Relaxed structures: Mg2HgZnS4

In Mg2HgZnS4, every S atom was replaced by Se or Te. Each began in the structure of Mg2HgZnS4, and the atoms and the lattice relaxed within its symmetry.

Mg2HgZnS4 (P3m1), relaxed in PBEsol+D3(BJ) (VASP):
{"group": "P3m1", "cell": {"a": 3.94, "c": 12.937}, "sites": [["Hg", "1a", 0, 0, 0.7601], ["Mg", "1b", "1/3", "2/3", 0.4936], ["Mg", "1c", "2/3", "1/3", 0.2448], ["S", "1a", 0, 0, 0.9532], ["S", "1b", "1/3", "2/3", 0.1826], ["S", "1b", "1/3", "2/3", 0.6801], ["S", "1c", "2/3", "1/3", 0.4315], ["Zn", "1b", "1/3", "2/3", 0.0041]]}

Mg2HgZnSe4 (P3m1), relaxed in PBEsol (our DFT code):
{"group": "P3m1", "cell": {"a": 4.175, "c": 13.683}, "sites": [["Hg", "1a", 0, 0, 0.7589], ["Mg", "1b", "1/3", "2/3", 0.4951], ["Mg", "1c", "2/3", "1/3", 0.2447], ["Se", "1a", 0, 0, 0.9514], ["Se", "1b", "1/3", "2/3", 0.1818], ["Se", "1b", "1/3", "2/3", 0.6829], ["Se", "1c", "2/3", "1/3", 0.4323], ["Zn", "1b", "1/3", "2/3", 0.0029]]}

Mg2HgZnTe4 (P3m1), relaxed in PBEsol (our DFT code):
{"group": "P3m1", "cell": {"a": 4.49, "c": 14.764}, "sites": [["Hg", "1a", 0, 0, 0.7583], ["Mg", "1b", "1/3", "2/3", 0.4989], ["Mg", "1c", "2/3", "1/3", 0.2447], ["Te", "1a", 0, 0, 0.9483], ["Te", "1b", "1/3", "2/3", 0.1788], ["Te", "1b", "1/3", "2/3", 0.6875], ["Te", "1c", "2/3", "1/3", 0.4333], ["Zn", "1b", "1/3", "2/3", 0.0001]]}

Mg2HgZnTe4 (P3m1), relaxed in PBEsol+D3(BJ) (VASP):
{"group": "P3m1", "cell": {"a": 4.433, "c": 14.608}, "sites": [["Hg", "1a", 0, 0, 0.7589], ["Mg", "1b", "1/3", "2/3", 0.4988], ["Mg", "1c", "2/3", "1/3", 0.245], ["Te", "1a", 0, 0, 0.9487], ["Te", "1b", "1/3", "2/3", 0.1788], ["Te", "1b", "1/3", "2/3", 0.6867], ["Te", "1c", "2/3", "1/3", 0.4331], ["Zn", "1b", "1/3", "2/3", 0.9998]]}

Mg2HgZnSe4 (P3m1), held on the lattice of Mg2HgZnS4, relaxed in r2SCAN (our DFT code):
{"group": "P3m1", "cell": {"a": 3.995, "c": 13.12}, "sites": [["Hg", "1a", 0, 0, 0.7612], ["Mg", "1b", "1/3", "2/3", 0.4924], ["Mg", "1c", "2/3", "1/3", 0.2454], ["Se", "1a", 0, 0, 0.954], ["Se", "1b", "1/3", "2/3", 0.1838], ["Se", "1b", "1/3", "2/3", 0.6781], ["Se", "1c", "2/3", "1/3", 0.4316], ["Zn", "1b", "1/3", "2/3", 0.0034]]}

Mg2HgZnSe4 (P3m1), held on the lattice of Mg2HgZnS4, relaxed in PBEsol (our DFT code):
{"group": "P3m1", "cell": {"a": 3.98, "c": 13.04}, "sites": [["Hg", "1a", 0, 0, 0.7611], ["Mg", "1b", "1/3", "2/3", 0.493], ["Mg", "1c", "2/3", "1/3", 0.2451], ["Se", "1a", 0, 0, 0.954], ["Se", "1b", "1/3", "2/3", 0.1829], ["Se", "1b", "1/3", "2/3", 0.6795], ["Se", "1c", "2/3", "1/3", 0.4319], ["Zn", "1b", "1/3", "2/3", 0.0024]]}
